Relaxed structures: AsP5

In a sheet of AsP5, one P atom in 25 (site 2 of 5) was replaced by Sb or Te. All runs used one cell of 30 atoms, in which the atoms and the in-plane lattice relaxed.

A sheet of AsP5, relaxed in r2SCAN (VASP):
30
Lattice="-8.9851 6.3591 0 -4.9603 -9.8268 0 0 0 16.224" pbc="T T F"
As -5.848 -6.61 6.623
As -6.653 -3.373 6.623
As -7.458 -0.136 6.623
As -0.083 -0.021 6.623
As -8.263 3.101 6.623
P -12.106 -4.729 7.004
P -4.731 -4.614 7.004
P -12.911 -1.492 7.004
P -5.536 -1.377 7.004
P -6.341 1.861 7.004
P -8.775 -5.619 7.82
P -9.58 -2.382 7.82
P -2.205 -2.267 7.82
P -10.385 0.855 7.82
P -3.01 0.97 7.82
P -7.12 -6.927 8.617
P -7.925 -3.689 8.617
P -8.73 -0.452 8.617
P -1.355 -0.337 8.617
P -9.535 2.785 8.617
P -11.864 -4.669 9.211
P -4.488 -4.553 9.211
P -12.669 -1.432 9.211
P -5.293 -1.316 9.211
P -6.098 1.921 9.211
P -10.09 -5.946 9.602
P -10.895 -2.709 9.602
P -3.52 -2.594 9.602
P -11.7 0.528 9.602
P -4.325 0.643 9.602

A sheet of AsP5, relaxed in PBEsol (VASP):
30
Lattice="-8.7136 6.4079 0 -4.6976 -9.7427 0 0 0 16.224" pbc="T T F"
As -5.577 -6.532 6.593
As -6.381 -3.302 6.593
As -7.184 -0.071 6.593
As -0.076 -0.019 6.593
As -7.987 3.159 6.593
P -11.544 -4.585 6.986
P -4.436 -4.533 6.986
P -12.347 -1.355 6.986
P -5.24 -1.303 6.986
P -6.043 1.927 6.986
P -8.432 -5.527 7.823
P -9.236 -2.297 7.823
P -2.128 -2.244 7.823
P -10.039 0.934 7.823
P -2.932 0.986 7.823
P -6.772 -6.829 8.632
P -7.576 -3.599 8.632
P -8.379 -0.369 8.632
P -1.272 -0.316 8.632
P -9.182 2.862 8.632
P -11.474 -4.568 9.2
P -4.367 -4.516 9.2
P -12.277 -1.338 9.2
P -5.17 -1.286 9.2
P -5.973 1.944 9.2
P -9.692 -5.84 9.642
P -10.495 -2.61 9.642
P -3.388 -2.557 9.642
P -11.299 0.62 9.642
P -4.191 0.673 9.642

A sheet of AsP5, relaxed in HSEsol (VASP):
30
Lattice="-8.7462 6.343 0 -4.7568 -9.7007 0 0 0 16.224" pbc="T T F"
As -5.629 -6.51 6.618
As -6.427 -3.302 6.618
As -7.225 -0.093 6.618
As -0.074 -0.018 6.618
As -8.023 3.116 6.618
P -11.665 -4.604 7.009
P -4.515 -4.53 7.009
P -12.463 -1.396 7.009
P -5.313 -1.321 7.009
P -6.111 1.888 7.009
P -8.495 -5.52 7.82
P -9.293 -2.311 7.82
P -2.143 -2.236 7.82
P -10.091 0.898 7.82
P -2.941 0.972 7.82
P -6.847 -6.813 8.611
P -7.645 -3.605 8.611
P -8.443 -0.396 8.611
P -1.293 -0.321 8.611
P -9.241 2.813 8.611
P -11.526 -4.57 9.204
P -4.375 -4.495 9.204
P -12.324 -1.361 9.204
P -5.173 -1.286 9.204
P -5.971 1.922 9.204
P -9.76 -5.834 9.614
P -10.558 -2.625 9.614
P -3.408 -2.551 9.614
P -11.356 0.583 9.614
P -4.206 0.658 9.614

Sb substituting for P (site 2 of 5) in a sheet of AsP5, 1 in 25, relaxed in r2SCAN (VASP):
30
Lattice="-9.0163 6.4329 0 -4.9533 -9.9066 0 0 0 16.224" pbc="T T F"
As -5.814 -6.634 6.56
As -6.643 -3.409 6.601
As -7.55 -0.143 6.633
As -0.04 -0.027 6.56
As -8.279 3.169 6.601
P -12.097 -4.748 7.025
P -4.708 -4.635 7.025
P -12.963 -1.488 7.046
P -5.595 -1.367 6.957
P -6.396 1.855 6.957
P -3.021 0.984 7.714
P -8.795 -5.652 7.768
P -2.214 -2.291 7.768
P -9.613 -2.399 7.898
P -10.43 0.885 7.898
P -7.132 -6.98 8.503
P -1.367 -0.338 8.503
P -7.917 -3.727 8.589
P -9.553 2.853 8.589
P -8.762 -0.444 8.672
P -11.834 -4.751 9.244
P -4.477 -4.51 9.244
P -5.304 -1.284 9.154
P -6.1 1.918 9.154
P -4.321 0.661 9.514
P -10.08 -6.051 9.556
P -3.537 -2.54 9.556
Sb -12.894 -1.471 9.604
P -10.766 -2.884 9.746
P -11.675 0.774 9.746

Sb substituting for P (site 2 of 5) in a sheet of AsP5, 1 in 25, relaxed in PBEsol (VASP):
30
Lattice="-8.7319 6.487 0 -4.6767 -9.8212 0 0 0 16.224" pbc="T T F"
As -5.505 -6.552 6.528
As -0.012 -0.015 6.528
As -6.345 -3.342 6.561
As -7.269 -0.076 6.595
As -7.982 3.243 6.561
P -5.292 -1.289 6.938
P -6.09 1.922 6.938
P -11.499 -4.595 7.026
P -4.391 -4.551 7.026
P -12.357 -1.341 7.064
P -2.944 1 7.714
P -8.447 -5.557 7.765
P -2.145 -2.272 7.765
P -9.263 -2.308 7.889
P -10.077 0.963 7.889
P -6.772 -6.877 8.503
P -1.284 -0.321 8.503
P -7.561 -3.633 8.586
P -9.193 2.93 8.586
P -8.402 -0.357 8.675
P -5.179 -1.252 9.147
P -5.973 1.942 9.147
P -11.427 -4.643 9.25
P -4.35 -4.476 9.25
P -9.663 -5.944 9.6
P -3.401 -2.5 9.6
Sb -12.469 -1.369 9.614
P -4.183 0.692 9.555
P -10.332 -2.783 9.788
P -11.243 0.881 9.788

Sb substituting for P (site 2 of 5) in a sheet of AsP5, 1 in 25, relaxed in HSE06 (VASP):
30
Lattice="-8.9295 6.418 0 -4.8836 -9.8528 0 0 0 16.224" pbc="T T F"
As -5.74 -6.593 6.564
As -6.563 -3.384 6.604
As -7.469 -0.13 6.636
As -0.039 -0.027 6.564
As -8.193 3.17 6.604
P -11.942 -4.701 7.032
P -4.633 -4.603 7.032
P -5.518 -1.348 6.962
P -6.315 1.861 6.962
P -12.807 -1.457 7.054
P -2.998 0.982 7.71
P -8.7 -5.612 7.764
P -2.194 -2.28 7.764
P -9.511 -2.372 7.893
P -10.324 0.895 7.893
P -7.043 -6.936 8.5
P -1.351 -0.335 8.5
P -7.822 -3.697 8.583
P -9.452 2.857 8.583
P -8.662 -0.426 8.667
P -11.715 -4.711 9.242
P -4.437 -4.488 9.242
P -5.259 -1.273 9.153
P -6.052 1.916 9.153
P -4.272 0.665 9.514
P -9.961 -6.004 9.558
P -3.492 -2.524 9.558
Sb -12.76 -1.445 9.595
P -10.642 -2.85 9.746
P -11.547 0.788 9.746

Sb substituting for P (site 2 of 5) in a sheet of AsP5, 1 in 25, relaxed in HSEsol (VASP):
30
Lattice="-8.7694 6.4202 0 -4.7411 -9.7797 0 0 0 16.224" pbc="T T F"
As -5.578 -6.534 6.557
As -6.404 -3.339 6.592
As -7.31 -0.098 6.625
As -0.025 -0.02 6.557
As -8.028 3.191 6.592
P -11.638 -4.617 7.034
P -4.481 -4.551 7.034
P -5.365 -1.31 6.959
P -6.159 1.884 6.959
P -12.493 -1.386 7.066
P -2.951 0.986 7.718
P -8.509 -5.549 7.768
P -2.153 -2.263 7.768
P -9.317 -2.323 7.893
P -10.126 0.928 7.893
P -6.852 -6.863 8.497
P -1.305 -0.326 8.497
P -7.63 -3.64 8.577
P -9.252 2.882 8.577
P -8.466 -0.385 8.661
P -5.181 -1.255 9.148
P -5.971 1.922 9.148
P -11.486 -4.644 9.24
P -4.36 -4.457 9.24
P -4.199 0.676 9.529
P -9.74 -5.935 9.572
P -3.422 -2.499 9.572
Sb -12.524 -1.394 9.595
P -10.414 -2.792 9.757
P -11.314 0.829 9.757

Te substituting for P (site 2 of 5) in a sheet of AsP5, 1 in 25, relaxed in r2SCAN (VASP):
30
Lattice="-8.938 6.5615 0 -4.8239 -9.9836 0 0 0 16.224" pbc="T T F"
As -5.657 -6.671 6.607
As -6.548 -3.41 6.585
As -7.5 -0.108 6.611
As -0.008 -0.008 6.607
As -8.206 3.255 6.585
P -5.538 -1.34 6.939
P -6.344 1.899 6.939
P -11.878 -4.745 7.018
P -4.602 -4.623 7.018
P -12.712 -1.404 7.072
P -2.967 1.019 7.744
P -8.626 -5.7 7.768
P -2.176 -2.256 7.768
P -9.487 -2.398 7.865
P -10.328 0.984 7.865
P -6.977 -7.015 8.546
P -1.335 -0.322 8.546
P -7.826 -3.742 8.586
P -9.49 2.949 8.586
P -8.705 -0.408 8.651
P -5.272 -1.248 9.143
P -6.065 1.943 9.143
P -11.654 -4.795 9.234
P -4.428 -4.474 9.234
P -4.297 0.688 9.517
P -9.915 -6.108 9.554
P -3.506 -2.499 9.554
Te -12.549 -1.364 9.612
P -10.506 -2.997 9.742
P -11.509 1.036 9.742

Te substituting for P (site 2 of 5) in a sheet of AsP5, 1 in 25, relaxed in PBEsol (VASP):
30
Lattice="-8.5948 6.6292 0 -4.489 -9.8826 0 0 0 16.224" pbc="T T F"
As -6.185 -3.329 6.533
As -7.845 3.347 6.533
As -5.27 -6.569 6.568
As -13.043 -3.245 6.568
As -7.144 -0.023 6.563
P -5.17 -1.254 6.928
P -5.976 1.989 6.928
P -11.149 -4.569 7.022
P -4.217 -4.512 7.022
P -11.976 -1.225 7.108
P -2.87 1.04 7.744
P -8.209 -5.597 7.775
P -9.079 -2.281 7.829
P -2.101 -2.226 7.775
P -9.911 1.065 7.829
P -6.535 -6.896 8.545
P -1.231 -0.294 8.545
P -7.413 -3.628 8.573
P -8.281 -0.306 8.635
P -9.07 3.036 8.573
P -5.12 -1.214 9.145
P -5.913 1.977 9.145
P -11.159 -4.661 9.242
P -4.268 -4.435 9.242
P -9.411 -5.977 9.622
P -3.341 -2.454 9.622
P -4.133 0.726 9.57
Te -12.044 -1.242 9.65
P -9.978 -2.863 9.772
P -10.978 1.159 9.772

Te substituting for P (site 2 of 5) in a sheet of AsP5, 1 in 25, relaxed in HSE06 (VASP):
30
Lattice="-8.8424 6.5467 0 -4.7464 -9.9257 0 0 0 16.224" pbc="T T F"
As -5.581 -6.625 6.608
As -6.46 -3.382 6.589
As -7.406 -0.093 6.615
As -0.01 -0.013 6.608
As -8.111 3.257 6.589
P -5.451 -1.32 6.95
P -6.253 1.907 6.95
P -11.707 -4.692 7.026
P -4.518 -4.589 7.026
P -12.542 -1.37 7.069
P -2.94 1.018 7.741
P -8.521 -5.655 7.768
P -2.155 -2.247 7.768
P -9.376 -2.367 7.856
P -10.212 0.994 7.856
P -6.876 -6.967 8.545
P -1.315 -0.317 8.545
P -7.723 -3.707 8.58
P -8.595 -0.388 8.644
P -9.379 2.953 8.58
P -5.222 -1.238 9.146
P -6.013 1.943 9.146
P -11.526 -4.75 9.234
P -4.385 -4.454 9.234
P -4.242 0.694 9.521
P -9.782 -6.052 9.56
P -3.454 -2.487 9.56
Te -12.395 -1.333 9.585
P -10.369 -2.957 9.739
P -11.365 1.051 9.739
